Relaxed structures: AgCu2Sn

Biaxial strain was applied to AgCu2Sn in the (100) plane. Positive strain is tensile. Indices refer to the conventional cell of the ordered crystal (Amm2). On the hexagonal axes of the simpler crystal in which Cu and Ag aren't told apart, (100) is of the type {0001}. The atoms and the rest of the lattice relaxed, so that the only stress is the imposed one.

AgCu2Sn (Amm2), -1% biaxial strain in the (100) plane, relaxed in PBEsol (VASP):
{"group": "Amm2", "cell": {"a": 4.422, "b": 5.607, "c": 9.859}, "sites": [["Ag", "4e", 0.5, 0.2432, 0.9235], ["Cu", "2a", 0, 0, 0.8371], ["Cu", "2b", 0.5, 0, 0.1592], ["Cu", "4d", 0, 0.2328, 0.0821], ["Sn", "2a", 0, 0, 0.3237], ["Sn", "2b", 0.5, 0, 0.6689]]}

AgCu2Sn (Amm2), +1% biaxial strain in the (100) plane, relaxed in PBEsol (VASP):
{"group": "Amm2", "cell": {"a": 4.328, "b": 5.72, "c": 10.058}, "sites": [["Ag", "4e", 0.5, 0.2419, 0.9243], ["Cu", "2a", 0, 0, 0.8368], ["Cu", "2b", 0.5, 0, 0.1566], ["Cu", "4d", 0, 0.2285, 0.0836], ["Sn", "2a", 0, 0, 0.3225], ["Sn", "2b", 0.5, 0, 0.6684]]}

AgCu2Sn (Amm2), +2% biaxial strain in the (100) plane, relaxed in PBEsol (VASP):
{"group": "Amm2", "cell": {"a": 4.283, "b": 5.777, "c": 10.157}, "sites": [["Ag", "4e", 0.5, 0.2411, 0.9248], ["Cu", "2a", 0, 0, 0.8366], ["Cu", "2b", 0.5, 0, 0.1551], ["Cu", "4d", 0, 0.2263, 0.0844], ["Sn", "2a", 0, 0, 0.322], ["Sn", "2b", 0.5, 0, 0.6679]]}

AgCu2Sn (Amm2), +2% biaxial strain in the (100) plane, other dimensions held, relaxed in PBEsol (VASP):
{"group": "Amm2", "cell": {"a": 4.374, "b": 5.777, "c": 10.157}, "sites": [["Ag", "4e", 0.5, 0.2417, 0.9246], ["Cu", "2a", 0, 0, 0.8382], ["Cu", "2b", 0.5, 0, 0.1556], ["Cu", "4d", 0, 0.2255, 0.0832], ["Sn", "2a", 0, 0, 0.3222], ["Sn", "2b", 0.5, 0, 0.6685]]}
